Monoclinic La4NbAs2Te from first principles

La4NbAs2Te was derived from La4SbAs2Te (P2/m) by replacing Sb by Nb.

Structure relaxed by r2SCAN in our DFT code. Relaxed separately: the hybrid HSE06 (our DFT code), PBEsol (our DFT code) and the machine-learned potential PET-MAD-S 1.6.

Computing times, on virtual CPUs of a shared AMD EPYC server
Method | k-points | One run
r2SCAN (our DFT code) | 5×8×5 | 1.9 min on 1 CPU
PBEsol (our DFT code) | 5×8×5 | 62 s on 1 CPU
r2SCAN+SOC (our DFT code) | 5×8×5 | 4 min on 2 CPUs
HSE06 (our DFT code) | 4×7×4 | 2.2 min on 4 CPUs
HSE12 (our DFT code) | 4×7×4 | 1.7 min on 4 CPUs
PET-MAD-S 1.6 | n/a | under 1 s on 1 CPU
One run is the wall time to compute the 8-atom cell from scratch, at fixed geometry with those k-points, plus any analysis of its bands, orbitals and charges, which differs between methods.

A machine-learned potential finds that this structure, once disturbed, distorts and gains at least 106 meV per atom. HSE06 tends to make a metal's bands too wide and its moments too large, so a GGA is often nearer to measurement. The density of states is a broadened average over interpolated bands, and can be 20% or more from the value at the Fermi level itself. A review of the runs doubts the density of states, shear modulus, bulk modulus and formation energy from HSE06 (our DFT code) and HSE12 (our DFT code), as the run may have ended in a false, metastable or unconverged electronic or spin state.

The crystal is monoclinic (P2/m). Its primitive cell in POSCAR format:
La4NbAs2Te
1.0
7.7945 0 0.2078
0 4.2851 0
-2.3912 0 7.3388
As Nb Te La
2 1 1 4
Direct
0 0.5 0.5
0.5 0 0.5
0 0 0
0.5 0.5 0
0.2147 0 0.7531
0.7853 0 0.2469
0.2561 0.5 0.2715
0.7439 0.5 0.7285

Formation energy (eV/atom): r2SCAN gives −0.925, HSE06 gives −0.864, PBEsol gives −0.722, PET-MAD-S 1.6 gives −0.948
Volume per atom (Å³): r2SCAN gives 30.91, HSE06 gives 30.74, PBEsol gives 29.38, PET-MAD-S 1.6 gives 30.28
Bulk modulus (GPa): r2SCAN gives 57, HSE06 gives 57, PBEsol gives 60
Density of states at E_F (states/eV per atom): r2SCAN gives 0.94, HSE06 gives 0.51, PBEsol gives 1.16
Shear modulus (GPa): r2SCAN gives 26, HSE06 gives 25, PBEsol gives 25
Debye temperature from elasticity (K): r2SCAN gives 216, HSE06 gives 213, PBEsol gives 212

It has no band gap in r2SCAN, and the states at the Fermi level are mainly Nb d and La d. It has none in HSE06 or HSE12 either. PBEsol in the program GPAW has no result, as it didn't converge within the allowed steps.

At 0 K, PBEsol finds it unstable, with imaginary vibration at the zone centre (down to 38i cm⁻¹).